Relaxed structures: TiSe

Films of TiSe with (001) faces were cut to different thicknesses. Each has the bulk's composition, and bare surfaces. The in-plane lattice was held at the bulk's, and all atoms relaxed.

TiSe (Pnma), relaxed in PBE:
{"group": "Pnma", "cell": {"a": 6.476, "b": 3.471, "c": 6.267}, "sites": [["Se", "4c", 0.2158, 0.25, 0.4208], ["Ti", "4c", 0.0064, 0.25, 0.8067]]}

The (001) surface of TiSe (Pnma), 6.3 Å film, relaxed in PBE:
8
Lattice="6.4763 0 0 0 3.4713 0 0 0 18.2749" pbc="T T F"
Se 1.619 0.868 6.573
Ti 0.217 2.604 7.934
Ti 3.021 2.604 7.934
Se 4.857 0.868 8.214
Se 1.619 2.604 10.06
Ti 3.455 0.868 10.341
Ti 6.26 0.868 10.341
Se 4.857 2.604 11.702

The (001) surface of TiSe (Pnma), 9.4 Å film, relaxed in PBE:
12
Lattice="6.4763 0 0 0 3.4713 0 0 0 21.4086" pbc="T T F"
Se 1.466 0.868 6.394
Ti 2.954 2.604 7.566
Ti 0.134 2.604 7.926
Se 4.739 0.868 8.437
Se 1.79 2.604 9.796
Ti 6.464 0.868 10.36
Ti 3.226 0.868 11.049
Se 5.028 2.604 11.612
Se 1.501 0.868 12.972
Ti 3.372 2.604 13.483
Ti 6.192 2.604 13.843
Se 4.704 0.868 15.015
